Hexagonal Ti3Ru2Tl3 from first principles

Ti3Ru2Tl3 was modelled from Ti3Rh2In3 (P-62m) by replacing Rh by Ru, then replacing In by Tl.

How was it computed?
Structure relaxed by r2SCAN in the program VASP. Relaxed separately: PBEsol (VASP), the machine-learned potential MACE-MPA-0 and optPBE-vdW (VASP).

Computing times, on virtual CPUs of a shared AMD EPYC server
Method | k-points | One run
r2SCAN (VASP) | 6×6×13 | not given
r2SCAN (GPAW) | 6×6×13 | 3.8 min on 8 CPUs
PBEsol (VASP) | 6×6×13 | not given
optPBE-vdW (VASP) | 6×6×13 | not given
MACE-MPA-0 | n/a | under 1 s on 1 CPU
One run is the wall time to compute the 8-atom cell from scratch, at fixed geometry with those k-points, plus any analysis of its bands, orbitals and charges, which differs between methods.

optPBE-vdW is a nonlocal van der Waals functional whose exchange was fitted to molecular dimers. The density of states is a broadened average over interpolated bands, and can be 20% or more from the value at the Fermi level itself.

What does the calculation predict?
Property | r2SCAN | PBEsol | MACE-MPA-0 | optPBE-vdW
Formation energy (eV/atom) | −0.147 | −0.130 | −0.114 | −0.062
Volume per atom (Å³) | 18.14 | 17.69 | 18.18 | 18.65
Bulk modulus (GPa) | n/a | n/a | 116 | n/a
Density of states at E_F (states/eV per atom) | 0.73 | 0.76 | n/a | 0.80

It has no band gap in r2SCAN, and the states at the Fermi level are mainly Ti d and Ru d.

What is known of its stability?
At 0 K, MACE-MPA-0 finds no imaginary vibration in a supercell of 32 atoms.

Where are the atoms?
The crystal is hexagonal (P-62m). Its primitive cell in POSCAR format:
Ti3Ru2Tl3
1.0
7.366 0 0
-3.683 6.3791 0
0 0 3.0885
Ti Ru Tl
3 2 3
Direct
0 0.5797 0
0.5797 0 0
0.4203 0.4203 0
0.6667 0.3333 0.5
0.3333 0.6667 0.5
0 0.2397 0.5
0.2397 0 0.5
0.7603 0.7603 0.5